Relaxed structures: Nb5Si3

In Nb5Si3, one Nb atom in 20 (8-fold site) was replaced by Na, Cd or Sb. All runs used one cell of 32 atoms, in which the atoms and the lattice relaxed.

Nb5Si3 (P63/mcm), relaxed in HSE12s:
{"group": "P6_3/mcm", "cell": {"a": 7.52, "c": 5.221}, "sites": [["Nb", "4d", "1/3", "2/3", 0], ["Nb", "6g", 0, 0.2507, 0.25], ["Si", "6g", 0, 0.3928, 0.75]]}

Na substituting for Nb (8-fold site) in Nb5Si3 (P63/mcm), 1 in 20, relaxed in r2SCAN:
{"group": "P312", "cell": {"a": 7.56, "c": 10.526}, "sites": [["Na", "1c", "1/3", "2/3", 0], ["Nb", "1d", "1/3", "2/3", 0.5], ["Nb", "1e", "2/3", "1/3", 0], ["Nb", "1f", "2/3", "1/3", 0.5], ["Nb", "2h", "1/3", "2/3", 0.25], ["Nb", "2i", "2/3", "1/3", 0.2521], ["Nb", "6l", 0.2418, 0.0001, 0.1296], ["Nb", "6l", 0.2535, 0.0012, 0.6263], ["Si", "6l", 0.0009, 0.3926, 0.377], ["Si", "6l", 0.3954, 0.0014, 0.8698]]}

Na substituting for Nb (8-fold site) in Nb5Si3 (P63/mcm), 1 in 20, relaxed in PBEsol:
{"group": "P312", "cell": {"a": 7.515, "c": 10.455}, "sites": [["Na", "1c", "1/3", "2/3", 0], ["Nb", "1d", "1/3", "2/3", 0.5], ["Nb", "1e", "2/3", "1/3", 0], ["Nb", "1f", "2/3", "1/3", 0.5], ["Nb", "2h", "1/3", "2/3", 0.2501], ["Nb", "2i", "2/3", "1/3", 0.2518], ["Nb", "6l", 0.2423, 0.0006, 0.1287], ["Nb", "6l", 0.2523, 0.0012, 0.6264], ["Si", "6l", 0.0009, 0.393, 0.3768], ["Si", "6l", 0.3954, 0.0012, 0.8708]]}

Na substituting for Nb (8-fold site) in Nb5Si3 (P63/mcm), 1 in 20, relaxed in r2SCAN+rVV10:
{"group": "P312", "cell": {"a": 7.546, "c": 10.499}, "sites": [["Na", "1c", "1/3", "2/3", 0], ["Nb", "1d", "1/3", "2/3", 0.5], ["Nb", "1e", "2/3", "1/3", 0], ["Nb", "1f", "2/3", "1/3", 0.5], ["Nb", "2h", "1/3", "2/3", 0.2498], ["Nb", "2i", "2/3", "1/3", 0.252], ["Nb", "6l", 0.2415, 0.0002, 0.1294], ["Nb", "6l", 0.253, 0.0013, 0.6263], ["Si", "6l", 0.0009, 0.393, 0.3769], ["Si", "6l", 0.3957, 0.0012, 0.8702]]}

Na substituting for Nb (8-fold site) in Nb5Si3 (P63/mcm), 1 in 20, relaxed in HSE06:
{"group": "P312", "cell": {"a": 7.53, "c": 10.484}, "sites": [["Na", "1c", "1/3", "2/3", 0], ["Nb", "1d", "1/3", "2/3", 0.5], ["Nb", "1e", "2/3", "1/3", 0], ["Nb", "1f", "2/3", "1/3", 0.5], ["Nb", "2h", "1/3", "2/3", 0.2504], ["Nb", "2i", "2/3", "1/3", 0.2521], ["Nb", "6l", 0.2379, 0.0001, 0.1312], ["Nb", "6l", 0.2544, 0.0013, 0.6263], ["Si", "6l", 0.0008, 0.3921, 0.3772], ["Si", "6l", 0.3967, 0.0012, 0.8699]]}

Na substituting for Nb (8-fold site) in Nb5Si3 (P63/mcm), 1 in 20, relaxed in HSE12s:
{"group": "P312", "cell": {"a": 7.524, "c": 10.472}, "sites": [["Na", "1c", "1/3", "2/3", 0], ["Nb", "1d", "1/3", "2/3", 0.5], ["Nb", "1e", "2/3", "1/3", 0], ["Nb", "1f", "2/3", "1/3", 0.5], ["Nb", "2h", "1/3", "2/3", 0.2504], ["Nb", "2i", "2/3", "1/3", 0.2522], ["Nb", "6l", 0.2378, 0.0002, 0.1314], ["Nb", "6l", 0.2547, 0.0012, 0.6269], ["Si", "6l", 0.0008, 0.3921, 0.3774], ["Si", "6l", 0.3968, 0.0012, 0.87]]}

Cd substituting for Nb (8-fold site) in Nb5Si3 (P63/mcm), 1 in 20, relaxed in r2SCAN:
{"group": "P312", "cell": {"a": 7.552, "c": 10.569}, "sites": [["Cd", "1c", "1/3", "2/3", 0], ["Nb", "1d", "1/3", "2/3", 0.5], ["Nb", "1e", "2/3", "1/3", 0], ["Nb", "1f", "2/3", "1/3", 0.5], ["Nb", "2h", "1/3", "2/3", 0.2529], ["Nb", "2i", "2/3", "1/3", 0.2529], ["Nb", "6l", 0.0003, 0.2423, 0.127], ["Nb", "6l", 0.2529, 0.0009, 0.6273], ["Si", "6l", 0.0005, 0.3921, 0.3779], ["Si", "6l", 0.3963, 0.004, 0.8675]]}

Cd substituting for Nb (8-fold site) in Nb5Si3 (P63/mcm), 1 in 20, relaxed in PBEsol:
{"group": "P312", "cell": {"a": 7.508, "c": 10.5}, "sites": [["Cd", "1c", "1/3", "2/3", 0], ["Nb", "1d", "1/3", "2/3", 0.5], ["Nb", "1e", "2/3", "1/3", 0], ["Nb", "1f", "2/3", "1/3", 0.5], ["Nb", "2h", "1/3", "2/3", 0.253], ["Nb", "2i", "2/3", "1/3", 0.2526], ["Nb", "6l", 0, 0.2426, 0.1262], ["Nb", "6l", 0.2516, 0.0008, 0.627], ["Si", "6l", 0.0004, 0.3926, 0.3777], ["Si", "6l", 0.3961, 0.0038, 0.8681]]}

Cd substituting for Nb (8-fold site) in Nb5Si3 (P63/mcm), 1 in 20, relaxed in r2SCAN+rVV10:
{"group": "P312", "cell": {"a": 7.538, "c": 10.543}, "sites": [["Cd", "1c", "1/3", "2/3", 0], ["Nb", "1d", "1/3", "2/3", 0.5], ["Nb", "1e", "2/3", "1/3", 0], ["Nb", "1f", "2/3", "1/3", 0.5], ["Nb", "2h", "1/3", "2/3", 0.2528], ["Nb", "2i", "2/3", "1/3", 0.2528], ["Nb", "6l", 0.0003, 0.2421, 0.1269], ["Nb", "6l", 0.2524, 0.0009, 0.6272], ["Si", "6l", 0.0005, 0.3925, 0.3779], ["Si", "6l", 0.3965, 0.0038, 0.8678]]}

Cd substituting for Nb (8-fold site) in Nb5Si3 (P63/mcm), 1 in 20, relaxed in HSE06:
{"group": "P312", "cell": {"a": 7.524, "c": 10.527}, "sites": [["Cd", "1c", "1/3", "2/3", 0], ["Nb", "1d", "1/3", "2/3", 0.5], ["Nb", "1e", "2/3", "1/3", 0], ["Nb", "1f", "2/3", "1/3", 0.5], ["Nb", "2h", "1/3", "2/3", 0.2532], ["Nb", "2i", "2/3", "1/3", 0.2531], ["Nb", "6l", 0.0004, 0.2389, 0.1284], ["Nb", "6l", 0.2538, 0.0009, 0.628], ["Si", "6l", 0.0004, 0.3914, 0.3782], ["Si", "6l", 0.3976, 0.0043, 0.8674]]}

Cd substituting for Nb (8-fold site) in Nb5Si3 (P63/mcm), 1 in 20, relaxed in HSE12s:
{"group": "P312", "cell": {"a": 7.518, "c": 10.517}, "sites": [["Cd", "1c", "1/3", "2/3", 0], ["Nb", "1d", "1/3", "2/3", 0.5], ["Nb", "1e", "2/3", "1/3", 0], ["Nb", "1f", "2/3", "1/3", 0.5], ["Nb", "2h", "1/3", "2/3", 0.2533], ["Nb", "2i", "2/3", "1/3", 0.2531], ["Nb", "6l", 0.0003, 0.2387, 0.1288], ["Nb", "6l", 0.2541, 0.0009, 0.6284], ["Si", "6l", 0.0004, 0.3915, 0.3784], ["Si", "6l", 0.3978, 0.0043, 0.8674]]}

Sb substituting for Nb (8-fold site) in Nb5Si3 (P63/mcm), 1 in 20, relaxed in r2SCAN:
{"group": "P312", "cell": {"a": 7.583, "c": 10.518}, "sites": [["Nb", "1d", "1/3", "2/3", 0.5], ["Nb", "1e", "2/3", "1/3", 0], ["Nb", "1f", "2/3", "1/3", 0.5], ["Nb", "2h", "1/3", "2/3", 0.2463], ["Nb", "2i", "2/3", "1/3", 0.2545], ["Nb", "6l", 0.0037, 0.2464, 0.124], ["Nb", "6l", 0.2534, 0.0015, 0.6249], ["Sb", "1c", "1/3", "2/3", 0], ["Si", "6l", 0.0018, 0.393, 0.3755], ["Si", "6l", 0.3965, 0.011, 0.8656]]}

Sb substituting for Nb (8-fold site) in Nb5Si3 (P63/mcm), 1 in 20, relaxed in PBEsol:
{"group": "P312", "cell": {"a": 7.538, "c": 10.461}, "sites": [["Nb", "1d", "1/3", "2/3", 0.5], ["Nb", "1e", "2/3", "1/3", 0], ["Nb", "1f", "2/3", "1/3", 0.5], ["Nb", "2h", "1/3", "2/3", 0.2467], ["Nb", "2i", "2/3", "1/3", 0.2545], ["Nb", "6l", 0.0036, 0.2462, 0.124], ["Nb", "6l", 0.2521, 0.0013, 0.6246], ["Sb", "1c", "1/3", "2/3", 0], ["Si", "6l", 0.0018, 0.3934, 0.3755], ["Si", "6l", 0.3965, 0.011, 0.8657]]}

Sb substituting for Nb (8-fold site) in Nb5Si3 (P63/mcm), 1 in 20, relaxed in r2SCAN+rVV10:
{"group": "P312", "cell": {"a": 7.568, "c": 10.495}, "sites": [["Nb", "1d", "1/3", "2/3", 0.5], ["Nb", "1e", "2/3", "1/3", 0], ["Nb", "1f", "2/3", "1/3", 0.5], ["Nb", "2h", "1/3", "2/3", 0.2463], ["Nb", "2i", "2/3", "1/3", 0.2545], ["Nb", "6l", 0.0036, 0.2461, 0.1241], ["Nb", "6l", 0.2527, 0.0014, 0.6247], ["Sb", "1c", "1/3", "2/3", 0], ["Si", "6l", 0.0018, 0.3933, 0.3755], ["Si", "6l", 0.3967, 0.0108, 0.8658]]}

Sb substituting for Nb (8-fold site) in Nb5Si3 (P63/mcm), 1 in 20, relaxed in HSE06:
{"group": "P312", "cell": {"a": 7.557, "c": 10.465}, "sites": [["Nb", "1d", "1/3", "2/3", 0.5], ["Nb", "1e", "2/3", "1/3", 0], ["Nb", "1f", "2/3", "1/3", 0.5], ["Nb", "2h", "1/3", "2/3", 0.2462], ["Nb", "2i", "2/3", "1/3", 0.2546], ["Nb", "6l", 0.004, 0.2439, 0.1237], ["Nb", "6l", 0.2543, 0.0015, 0.6253], ["Sb", "1c", "1/3", "2/3", 0], ["Si", "6l", 0.0018, 0.3922, 0.3757], ["Si", "6l", 0.3972, 0.0114, 0.8656]]}

Sb substituting for Nb (8-fold site) in Nb5Si3 (P63/mcm), 1 in 20, relaxed in HSE12s:
{"group": "P312", "cell": {"a": 7.547, "c": 10.451}, "sites": [["Nb", "1d", "1/3", "2/3", 0.5], ["Nb", "1e", "2/3", "1/3", 0], ["Nb", "1f", "2/3", "1/3", 0.5], ["Nb", "2h", "1/3", "2/3", 0.2462], ["Nb", "2i", "2/3", "1/3", 0.2546], ["Nb", "6l", 0.0038, 0.2436, 0.124], ["Nb", "6l", 0.2541, 0.0014, 0.6255], ["Sb", "1c", "1/3", "2/3", 0], ["Si", "6l", 0.0016, 0.3922, 0.3758], ["Si", "6l", 0.3974, 0.0112, 0.8657]]}
